Relaxed structures: CoGa

The outermost plane of Ga on both faces of a (110) film of CoGa was replaced by Al, Ti or Hf. The film has 12 atoms in its cell. They relaxed, at the in-plane lattice that an earlier step gave it.

A (110) film of CoGa, about 12 Å thick, relaxed in PBE (VASP):
12
Lattice="4.088 0 0 0 2.8906 0 0 0 23.1872" pbc="T T F"
Ga 0 1.445 6.315
Co 2.044 0 6.615
Ga 2.044 1.445 8.537
Co 0 0 8.577
Co 2.044 0 10.588
Ga 0 1.445 10.568
Co 0 0 12.599
Ga 2.044 1.445 12.619
Co 2.044 0 14.61
Ga 0 1.445 14.65
Co 0 0 16.573
Ga 2.044 1.445 16.872

A (110) film of CoGa, about 12 Å thick, with Al for the outermost Ga, relaxed in PBE (VASP):
12
Lattice="4.088 0 0 0 2.8906 0 0 0 23.6213" pbc="T T F"
Al 0 1.445 6.621
Co 2.044 0 6.835
Ga 2.044 1.445 8.744
Co 0 0 8.794
Co 2.044 0 10.798
Ga 0 1.445 10.791
Co 0 0 12.824
Ga 2.044 1.445 12.831
Co 2.044 0 14.828
Ga 0 1.445 14.878
Co 0 0 16.787
Al 2.044 1.445 17

A (110) film of CoGa, about 12 Å thick, with Ti for the outermost Ga, relaxed in PBE (VASP):
12
Lattice="4.088 0 0 0 2.8906 0 0 0 23.6213" pbc="T T F"
Ti 0 1.445 6.592
Co 2.044 0 6.824
Co 0 0 8.713
Ga 2.044 1.445 8.745
Co 2.044 0 10.805
Ga 0 1.445 10.778
Co 0 0 12.816
Ga 2.044 1.445 12.843
Co 2.044 0 14.909
Ga 0 1.445 14.876
Co 0 0 16.797
Ti 2.044 1.445 17.029

A (110) film of CoGa, about 12 Å thick, with Hf for the outermost Ga, spin-polarized, relaxed in PBE (VASP):
12
Lattice="4.088 0 0 0 2.8906 0 0 0 23.6213" pbc="T T F"
Hf 0 1.445 6.411
Co 2.044 0 6.811
Co 0 0 8.73
Ga 2.044 1.445 8.745
Co 2.044 0 10.805
Ga 0 1.445 10.777
Co 0 0 12.816
Ga 2.044 1.445 12.844
Co 2.044 0 14.891
Ga 0 1.445 14.876
Co 0 0 16.81
Hf 2.044 1.445 17.21
